Fe2PtCoNi4 (P4/mmm)

Fe2PtCoNi4 was derived from Fe2PtPdNi4 (P4/mmm; itself made from Ni3Fe by substitution) by replacing Pd by Co.

VASP relaxed the cell in PBEsol, with PBE PAW potentials (Fe, Co, Ni, Pt), a 500 eV cutoff, Gaussian smearing of 0.1 eV. That geometry also served for the hybrid HSE06 (our DFT code).

Computing times, on virtual CPUs of a shared AMD EPYC server
Method | k-points | One run
PBEsol (VASP) | 10×10×5 | not given
mBEEF (VASP) | 10×10×5 | not given
r2SCAN (our DFT code) | 10×10×5 | 81 s on 1 CPU
HSE06 (our DFT code) | 8×8×4 | 66 s on 8 CPUs
HISS (our DFT code) | 8×8×4 | 71 s on 8 CPUs
PBEsol+DMFT (w2dynamics) | 14×14×6 | not given
One run is the wall time to compute the 8-atom cell from scratch, at fixed geometry with those k-points, plus any analysis of its bands, orbitals and charges, which differs between methods. DMFT's k-points and times are for primitive cells, which can have fewer atoms, and one run covers its bands and all the iterations of its loop.

The anisotropy is the energy with the spins across an axis, as a mean over such directions, less that with them along it. Here that axis is the crystal's main axis of symmetry. It is the spin-orbit part alone, with no dipolar or shape energy, for a perfectly ordered crystal at 0 K, from the magnetic force theorem on a finer k-mesh than the one listed (in the first method, 18×18×9). In tests on 17 metals, PBEsol gave the measured sign for 16, but came within a factor of two for only 10. HSE06 tends to make a metal's bands too wide and its moments too large, so a GGA is often nearer to measurement. Bulk Fe2PtCoNi4 was computed with parallel spins. At its relaxed geometry under PBEsol, the lower of two antiparallel starts ends about 35 meV per magnetic atom higher, and no other order was tried.

Tetragonal, P4/mmm (No. 123), with a = 3.552 Å, c = 7.157 Å
Fe 1a (0, 0, 0), 1b (0, 0, 1/2)
Ni 4i (0, 1/2, 0.240)
Co 1c (1/2, 1/2, 0)
Pt 1d (1/2, 1/2, 1/2)

Formation energy (eV/atom): PBEsol gives −0.091
Spin moment per atom (μB): PBEsol gives 1.28, HSE06 gives 1.49
Volume per atom (Å³): PBEsol gives 11.29
Magnetocrystalline anisotropy (positive for an easy axis), in meV/atom: PBEsol gives −0.142

It has no band gap in PBEsol, and the states at the Fermi level are mainly Ni d and Fe d. It has none in HSE06 or HISS either. In our DFT code, PBEsol gives a magnetocrystalline anisotropy (positive for an easy axis) of −0.190 meV/atom. LDA in our DFT code disagrees on the magnetocrystalline anisotropy (positive for an easy axis), giving −0.005 meV/atom. r2SCAN in our DFT code disagrees on the magnetocrystalline anisotropy (positive for an easy axis), giving −0.213 meV/atom. Dynamical mean-field theory (PBEsol+DMFT in w2dynamics; U = 7.3 eV and J = 0.88 eV on Co d; U = 6.6 eV and J = 0.82 eV on Fe d; U = 8.5 eV and J = 0.93 eV on Ni d) describes the paramagnet at 600 K. Such results depend on U and J. The paramagnet is a bad metal, in which d electrons of Fe scatter too strongly to form quasiparticles, so it has no mass enhancement. It has unscreened d moments of up to 2.5 μB.

At 0 K, PBEsol in our DFT code finds no imaginary vibration at the zone centre.